Relaxed structures: CsNaTiO3

In CsNaTiO3, a fraction x of the Cs atoms was replaced by Rb. Every composition used one cell of 12 atoms with 2 of these sites, and the atoms and the lattice relaxed.

CsNaTiO3 (Cmcm), relaxed in r2SCANh (VASP):
{"group": "Cmcm", "cell": {"a": 5.997, "b": 11.171, "c": 5.621}, "sites": [["Cs", "4c", 0, 0.2306, 0.75], ["Na", "4c", 0, 0.0757, 0.25], ["O", "4c", 0, 0.2952, 0.25], ["O", "8e", 0.2116, 0.5, 0], ["Ti", "4c", 0, 0.4517, 0.25]]}

CsNaTiO3 (Cmcm), relaxed in LDA (CP2K):
{"group": "Cmcm", "cell": {"a": 5.89, "b": 10.937, "c": 5.554}, "sites": [["Cs", "4c", 0, 0.232, 0.75], ["Na", "4c", 0, 0.0761, 0.25], ["O", "4c", 0, 0.2921, 0.25], ["O", "8e", 0.2134, 0.5, 0], ["Ti", "4c", 0, 0.4511, 0.25]]}

CsRbNa2Ti2O6 (Amm2), relaxed in PBEsol (our DFT code):
{"group": "Amm2", "cell": {"a": 5.559, "b": 5.926, "c": 11.063}, "sites": [["Cs", "2a", 0, 0, 0.7668], ["Na", "2a", 0, 0, 0.0752], ["Na", "2b", 0.5, 0, 0.9253], ["O", "2a", 0, 0, 0.2907], ["O", "2b", 0.5, 0, 0.7085], ["O", "8f", 0.2502, 0.2131, 0.4998], ["Rb", "2b", 0.5, 0, 0.2349], ["Ti", "2a", 0, 0, 0.4494], ["Ti", "2b", 0.5, 0, 0.55]]}

CsRbNa2Ti2O6 (Amm2), relaxed in LDA (CP2K):
{"group": "Amm2", "cell": {"a": 5.508, "b": 5.83, "c": 10.853}, "sites": [["Cs", "2a", 0, 0, 0.7679], ["Na", "2a", 0, 0, 0.0764], ["Na", "2b", 0.5, 0, 0.9239], ["O", "2a", 0, 0, 0.2886], ["O", "2b", 0.5, 0, 0.7107], ["O", "8f", 0.2501, 0.215, 0.4999], ["Rb", "2b", 0.5, 0, 0.2333], ["Ti", "2a", 0, 0, 0.4493], ["Ti", "2b", 0.5, 0, 0.5502]]}

RbNaTiO3 (Cmcm), relaxed in PBEsol (our DFT code):
{"group": "Cmcm", "cell": {"a": 5.865, "b": 10.976, "c": 5.515}, "sites": [["Na", "4c", 0, 0.0756, 0.25], ["O", "4c", 0, 0.288, 0.25], ["O", "8e", 0.2147, 0.5, 0], ["Rb", "4c", 0, 0.2346, 0.75], ["Ti", "4c", 0, 0.4481, 0.25]]}

RbNaTiO3 (Cmcm), relaxed in r2SCAN (our DFT code):
{"group": "Cmcm", "cell": {"a": 5.882, "b": 10.953, "c": 5.541}, "sites": [["Na", "4c", 0, 0.0754, 0.25], ["O", "4c", 0, 0.288, 0.25], ["O", "8e", 0.2148, 0.5, 0], ["Rb", "4c", 0, 0.2323, 0.75], ["Ti", "4c", 0, 0.4482, 0.25]]}

RbNaTiO3 (Cmcm), relaxed in r2SCANh (VASP):
{"group": "Cmcm", "cell": {"a": 5.874, "b": 10.927, "c": 5.534}, "sites": [["Na", "4c", 0, 0.0753, 0.25], ["O", "4c", 0, 0.2878, 0.25], ["O", "8e", 0.2148, 0.5, 0], ["Rb", "4c", 0, 0.2316, 0.75], ["Ti", "4c", 0, 0.4483, 0.25]]}

RbNaTiO3 (Cmcm), relaxed in LDA (CP2K):
{"group": "Cmcm", "cell": {"a": 5.763, "b": 10.767, "c": 5.457}, "sites": [["Na", "4c", 0, 0.0761, 0.25], ["O", "4c", 0, 0.2858, 0.25], ["O", "8e", 0.2169, 0.5, 0], ["Rb", "4c", 0, 0.2332, 0.75], ["Ti", "4c", 0, 0.4478, 0.25]]}
